Relaxed structures: Pb2SnTiO6

One point defect at a time was put into Pb2SnTiO6: Sn-on-Pb antisite (12-fold site); Li interstitial. The perfect cell has 30 atoms. Its lattice was held, and the atoms relaxed.

A neutral Sn-on-Pb antisite (12-fold site) in Pb2SnTiO6 (P4mm), 30-atom cell, relaxed in PBEsol (VASP):
{"group": "Cmm2", "cell": {"a": 5.646, "b": 16.939, "c": 8.174}, "sites": [["O", "2b", 0, 0.5, 0.0228], ["O", "2b", 0, 0.5, 0.5049], ["O", "4c", 0.25, 0.25, 0.2589], ["O", "4c", 0.25, 0.25, 0.7364], ["O", "4e", 0, 0.1657, 0.0239], ["O", "4e", 0, 0.1691, 0.5043], ["O", "8f", 0.2435, 0.0814, 0.732], ["O", "8f", 0.2476, 0.4158, 0.2593], ["Pb", "2a", 0, 0, 0.0724], ["Pb", "4e", 0, 0.3321, 0.5353], ["Pb", "4e", 0, 0.3333, 0.0693], ["Sn", "2a", 0, 0, 0.5611], ["Sn", "2b", 0, 0.5, 0.7789], ["Sn", "4e", 0, 0.1672, 0.7796], ["Ti", "2b", 0, 0.5, 0.2852], ["Ti", "4e", 0, 0.1657, 0.2823]]}

A neutral Li interstitial in Pb2SnTiO6 (P4mm), 30-atom cell, relaxed in PBEsol (VASP):
{"group": "Cmm2", "cell": {"a": 5.646, "b": 16.939, "c": 8.174}, "sites": [["Li", "2a", 0, 0, 0.7742], ["O", "2b", 0, 0.5, 0.0296], ["O", "2b", 0, 0.5, 0.5062], ["O", "4c", 0.25, 0.25, 0.2693], ["O", "4c", 0.25, 0.25, 0.7304], ["O", "4e", 0, 0.1627, 0.5079], ["O", "4e", 0, 0.1746, 0.0264], ["O", "8f", 0.2436, 0.0816, 0.7544], ["O", "8f", 0.2441, 0.0821, 0.2621], ["Pb", "2a", 0, 0, 0.0806], ["Pb", "2a", 0, 0, 0.4724], ["Pb", "4e", 0, 0.3318, 0.0662], ["Pb", "4e", 0, 0.3354, 0.5386], ["Sn", "2b", 0, 0.5, 0.7791], ["Sn", "4e", 0, 0.1683, 0.7784], ["Ti", "2b", 0, 0.5, 0.2742], ["Ti", "4e", 0, 0.1699, 0.2832]]}
